Relaxed structures: GaS

The amount of Al in GaS was varied, by putting it in place of one Ga atom in cells of 28, 16 and 8 atoms. In each cell the atoms and the lattice relaxed.

GaS (R-3m), relaxed in LDA (CP2K):
{"group": "R-3m", "cell": {"a": 3.55, "c": 22.713}, "sites": [["Ga", "6c", 0, 0, 0.053], ["S", "6c", 0, 0, 0.2328]]}

Al substituting for Ga in GaS (R-3m), 7.14% Al, relaxed in HSE06+D3 (VASP):
{"group": "R3", "cell": {"a": 9.496, "c": 23.73}, "sites": [["Al", "3a", 0, 0, 0.229], ["Ga", "3a", 0, 0, 0.3344], ["Ga", "9b", 0.0485, 0.238, 0.9013], ["Ga", "9b", 0.0489, 0.2392, 0.0046], ["Ga", "9b", 0.142, 0.7145, 0.3379], ["Ga", "9b", 0.1422, 0.7134, 0.2347], ["S", "3a", 0, 0, 0.0488], ["S", "3a", 0, 0, 0.5231], ["S", "9b", 0.0476, 0.2381, 0.7156], ["S", "9b", 0.0478, 0.2388, 0.189], ["S", "9b", 0.1435, 0.715, 0.5228], ["S", "9b", 0.144, 0.7139, 0.049]]}

Al substituting for Ga in GaS (R-3m), 7.14% Al, relaxed in rVV10 (our DFT code):
{"group": "R3", "cell": {"a": 9.682, "c": 23.236}, "sites": [["Al", "3a", 0, 0, 0.4883], ["Ga", "3a", 0, 0, 0.3799], ["Ga", "9b", 0.0462, 0.8089, 0.1477], ["Ga", "9b", 0.0476, 0.8085, 0.0413], ["Ga", "9b", 0.1432, 0.4273, 0.3746], ["Ga", "9b", 0.1443, 0.4291, 0.4811], ["S", "3a", 0, 0, 0.1947], ["S", "3a", 0, 0, 0.662], ["S", "9b", 0.047, 0.8109, 0.3288], ["S", "9b", 0.0485, 0.8103, 0.8615], ["S", "9b", 0.1426, 0.4285, 0.6619], ["S", "9b", 0.1428, 0.4284, 0.1949]]}

Al substituting for Ga in GaS (R-3m), 7.14% Al, relaxed in r2SCAN+D3(BJ) (our DFT code):
{"group": "R3", "cell": {"a": 9.489, "c": 23.262}, "sites": [["Al", "3a", 0, 0, 0.0848], ["Ga", "3a", 0, 0, 0.1917], ["Ga", "9b", 0.0481, 0.2376, 0.7579], ["Ga", "9b", 0.049, 0.2393, 0.8624], ["Ga", "9b", 0.1419, 0.7144, 0.1957], ["Ga", "9b", 0.1423, 0.7132, 0.0913], ["S", "3a", 0, 0, 0.3787], ["S", "3a", 0, 0, 0.9076], ["S", "9b", 0.0476, 0.2381, 0.5744], ["S", "9b", 0.048, 0.2396, 0.0446], ["S", "9b", 0.1434, 0.7148, 0.3784], ["S", "9b", 0.1441, 0.7138, 0.9077]]}

Al substituting for Ga in GaS (R-3m), 7.14% Al, relaxed in LDA (CP2K):
{"group": "R3", "cell": {"a": 9.389, "c": 22.738}, "sites": [["Al", "3a", 0, 0, 0.2273], ["Ga", "3a", 0, 0, 0.3356], ["Ga", "9b", 0.0484, 0.238, 0.9], ["Ga", "9b", 0.049, 0.2394, 0.006], ["Ga", "9b", 0.1419, 0.7145, 0.3393], ["Ga", "9b", 0.1423, 0.7134, 0.2333], ["S", "3a", 0, 0, 0.0528], ["S", "3a", 0, 0, 0.5191], ["S", "9b", 0.0476, 0.2381, 0.7197], ["S", "9b", 0.048, 0.2393, 0.1849], ["S", "9b", 0.1435, 0.715, 0.5188], ["S", "9b", 0.1441, 0.7138, 0.0531]]}

Al substituting for Ga in GaS (R-3m), 12.5% Al, relaxed in HSE06+D3 (VASP):
{"group": "R3m", "cell": {"a": 7.179, "c": 23.789}, "sites": [["Al", "3a", 0, 0, 0.9437], ["Ga", "3a", 0, 0, 0.0488], ["Ga", "9b", 0.0018, 0.5009, 0.0526], ["Ga", "9b", 0.0021, 0.501, 0.9495], ["S", "3a", 0, 0, 0.2371], ["S", "3a", 0, 0, 0.7629], ["S", "9b", 0.0013, 0.5007, 0.2373], ["S", "9b", 0.0021, 0.501, 0.7632]]}

Al substituting for Ga in GaS (R-3m), 12.5% Al, relaxed in rVV10 (our DFT code):
{"group": "R3m", "cell": {"a": 7.316, "c": 23.252}, "sites": [["Al", "3a", 0, 0, 0.4405], ["Ga", "3a", 0, 0, 0.5488], ["Ga", "9b", 0.0022, 0.5011, 0.5547], ["Ga", "9b", 0.0024, 0.5012, 0.4482], ["S", "3a", 0, 0, 0.2666], ["S", "3a", 0, 0, 0.7337], ["S", "9b", 0.001, 0.5005, 0.734], ["S", "9b", 0.0031, 0.5015, 0.2666]]}

Al substituting for Ga in GaS (R-3m), 12.5% Al, relaxed in r2SCAN+D3(BJ) (our DFT code):
{"group": "R3m", "cell": {"a": 7.172, "c": 23.276}, "sites": [["Al", "3a", 0, 0, 0.9423], ["Ga", "3a", 0, 0, 0.0491], ["Ga", "9b", 0.0018, 0.5009, 0.0534], ["Ga", "9b", 0.0019, 0.5009, 0.9489], ["S", "3a", 0, 0, 0.2355], ["S", "3a", 0, 0, 0.7649], ["S", "9b", 0.0022, 0.5011, 0.2354], ["S", "9b", 0.0023, 0.5011, 0.765]]}

Al substituting for Ga in GaS (R-3m), 12.5% Al, relaxed in LDA (CP2K):
{"group": "R3m", "cell": {"a": 7.095, "c": 22.748}, "sites": [["Al", "3a", 0, 0, 0.058], ["Ga", "3a", 0, 0, 0.9499], ["Ga", "9b", 0.1677, 0.3353, 0.2792], ["Ga", "9b", 0.1677, 0.3353, 0.3852], ["S", "3a", 0, 0, 0.2328], ["S", "3a", 0, 0, 0.7672], ["S", "9b", 0.1677, 0.3354, 0.1004], ["S", "9b", 0.1679, 0.3357, 0.5658]]}

Al substituting for Ga in GaS (R-3m), 25% Al, relaxed in HSE06+D3 (VASP):
8
Lattice="-1.7918 3.1035 0 1.7918 3.1035 0 0 -2.069 -15.8673" pbc="T T T"
Ga 0 4.138 -14.638
S 0 2.069 -13.577
S 0 4.138 -10.248
Ga 0 2.069 -9.171
Al 0 2.069 -6.672
S 0 0 -5.651
S 0 2.069 -2.292
Ga 0 0 -1.221

Al substituting for Ga in GaS (R-3m), 25% Al, relaxed in rVV10 (our DFT code):
8
Lattice="-1.8259 3.1625 0 1.8259 3.1625 0 0 -2.1084 -15.5159" pbc="T T T"
Ga 0 4.217 -14.274
S 0 2.108 -13.195
S 0 4.217 -10.095
Ga 0 2.108 -8.995
Al 0 2.108 -6.483
S 0 0 -5.467
S 0 2.108 -2.323
Ga 0 0 -1.231

Al substituting for Ga in GaS (R-3m), 25% Al, relaxed in r2SCAN+D3(BJ) (our DFT code):
8
Lattice="-1.7916 3.1031 0 1.7916 3.1031 0 0 -2.0687 -15.5401" pbc="T T T"
Ga 0 4.137 -14.321
S 0 2.069 -13.26
S 0 4.137 -10.079
Ga 0 2.069 -8.998
Al 0 2.069 -6.513
S 0 0 -5.493
S 0 2.069 -2.284
Ga 0 0 -1.211

Al substituting for Ga in GaS (R-3m), 25% Al, relaxed in LDA (CP2K):
8
Lattice="-1.7717 3.0687 0 1.7717 3.0687 0 0 -2.0458 -15.1995" pbc="T T T"
Ga 0 4.092 -13.986
S 0 2.046 -12.908
S 0 4.092 -9.92
Ga 0 2.046 -8.825
Al 0 2.046 -6.362
S 0 0 -5.318
S 0 2.046 -2.283
Ga 0 0 -1.196
